Relaxed structures: Ag3AsS3

In Ag3AsS3, every S atom was replaced by O or Se. Each began in the structure of Ag3AsS3, and the atoms and the lattice relaxed within its symmetry.

Ag3AsS3 (R3c), relaxed in r2SCAN (VASP):
{"group": "R3c", "cell": {"a": 10.714, "c": 9.151}, "sites": [["Ag", "18b", 0.082, 0.3714, 0.3176], ["As", "6a", 0, 0, 0.3673], ["S", "18b", 0.1001, 0.2157, 0.9873]]}

Ag3AsS3 (R3c), relaxed in PBEsol (GPAW):
{"group": "R3c", "cell": {"a": 10.626, "c": 8.817}, "sites": [["Ag", "18b", 0.0733, 0.3727, 0.323], ["As", "6a", 0, 0, 0.3556], ["S", "18b", 0.098, 0.2167, 0.9857]]}

Ag3AsO3 (R3c), relaxed in r2SCAN (VASP):
{"group": "R3c", "cell": {"a": 8.066, "c": 10.574}, "sites": [["Ag", "18b", 0.1278, 0.4568, 0.3315], ["As", "6a", 0, 0, 0.3896], ["O", "18b", 0.1093, 0.224, 0.4659]]}

Ag3AsSe3 (R3c), held on the lattice of Ag3AsS3, relaxed in r2SCAN (VASP):
{"group": "R3c", "cell": {"a": 10.715, "c": 9.149}, "sites": [["Ag", "18b", 0.1089, 0.393, 0.3237], ["As", "6a", 0, 0, 0.3478], ["Se", "18b", 0.0827, 0.2198, 0.9877]]}

Ag3AsSe3 (R3c), held on the lattice of Ag3AsS3, relaxed in PBEsol (GPAW):
{"group": "R3c", "cell": {"a": 10.626, "c": 8.817}, "sites": [["Ag", "18b", 0.1099, 0.3967, 0.3279], ["As", "6a", 0, 0, 0.3334], ["Se", "18b", 0.0784, 0.2198, 0.9883]]}
